MnZnF2Cl2 (Cmmm)

The starting structure is that of ZnF2 (P4_2/mnm), with half of the F replaced by Cl and half of the Zn replaced by Mn in one ordered arrangement.

PBEsol: plane-wave DFT (Quantum ESPRESSO), gave the structure
PBEsol+U: local-orbital DFT (SIESTA; U = 3.5 eV on Mn 3d), at the PBEsol geometry
PET-OMat-S: machine-learned potential, relaxed for itself

Computing times, on virtual CPUs of a shared server
Method | k-points | One run
PBEsol (Quantum ESPRESSO) | 5×5×8 | 1.7 min on 8 CPUs
PBEsol+U (SIESTA) | 5×5×8 | not given
PET-OMat-S | n/a | under 1 s on 1 CPU
One run is the wall time to compute the 6-atom cell from scratch, at fixed geometry with those k-points, plus any analysis of its bands, orbitals and charges, which differs between methods.

The formation energy's elemental references include antiferromagnetic fcc Mn. The spins were started parallel, and another order may lie lower.

The crystal is orthorhombic, Cmmm (No. 65), with a = 6.786 Å, b = 8.278 Å, c = 3.392 Å. Its sites are F 4g (0.312, 0, 0); Cl 4j (0, 0.212, 1/2); Mn 2a (0, 0, 0); Zn 2c (0, 1/2, 1/2). Mn has 4 Cl at 2.44 and 2 F at 2.11 Å; Zn has 2 Cl at 2.38 and 4 F at 2.12 Å.

Property | PBEsol | PBEsol+U | PET-OMat-S
Band gap (eV) | 0.74 | 1.90 | n/a
Formation energy (eV/atom) | −1.635 | n/a | n/a
Spin moment per atom (μB) | 0.83 | 0.83 | n/a
Volume per atom (Å³) | 15.88 | n/a | 16.94
Bulk modulus (GPa) | 77 | n/a | 66
Shear modulus (GPa) | 26 | n/a | 22
Highest TO phonon at Γ (cm⁻¹) | 395 | n/a | 386

In PBEsol the valence edge is mainly Cl p and Mn d; the conduction edge is mainly Mn d and Zn s.

At 0 K, PBEsol finds no imaginary vibration at the zone centre.